Hexagonal Ag5Sn from first principles

Ag5Sn was modelled from Ag5In (P-62m) by replacing In by Sn.

The geometry is from r2SCAN (500 eV cutoff) under symmetry constraints. Values from the hybrid HSE06, PBEsol and the machine-learned potential PET-OMAD-S follow a separate relaxation.

Computing times, on virtual CPUs of a shared Intel Xeon server
Method | k-points | One run
r2SCAN | 9×9×8 | 3.9 min on 1 CPU
PBEsol | 9×9×8 | 88 s on 1 CPU
r2SCAN+rVV10 | 9×9×8 | 92 s on 1 CPU
HSEsol | 7×7×7 | 2.4 min on 6 CPUs
HSE06 | 7×7×7 | 2.2 min on 6 CPUs
PET-OMAD-S | n/a | under 1 s on 1 CPU
One run is the wall time to compute the 6-atom cell from scratch, at fixed geometry with those k-points, plus any analysis of its bands, orbitals and charges, which differs between methods.

HSE06 tends to make a metal's bands too wide and its moments too large, so a GGA is often nearer to measurement. The density of states is a broadened average over interpolated bands, and can be 20% or more from the value at the Fermi level itself.

The crystal is hexagonal (P-62m). Its primitive cell in POSCAR format:
Ag5Sn
1.0
5.1078 0 0
-2.5539 4.4235 0
0 0 4.8447
Ag Sn
5 1
Direct
0.6667 0.3333 0
0.3333 0.6667 0
0 0.6636 0.5
0.6636 0 0.5
0.3364 0.3364 0.5
0 0 0

Formation energy (eV/atom): r2SCAN gives 0.015, HSE06 gives −0.018, PBEsol gives −0.035, PET-OMAD-S gives −0.027
Volume per atom (Å³): r2SCAN gives 18.24, HSE06 gives 18.56, PBEsol gives 17.58, PET-OMAD-S gives 17.53
Bulk modulus (GPa): HSE06 gives 84, PBEsol gives 107, PET-OMAD-S gives 103
Density of states at E_F (states/eV per atom): r2SCAN gives 0.31, HSE06 gives 0.28, PBEsol gives 0.31
Highest phonon at Γ (cm⁻¹): r2SCAN gives 154, HSE06 gives 152, PBEsol gives 165, PET-OMAD-S gives 157

It has no band gap in r2SCAN. It has none in HSEsol or HSE06 either.

At 0 K, r2SCAN finds no imaginary vibration at the zone centre.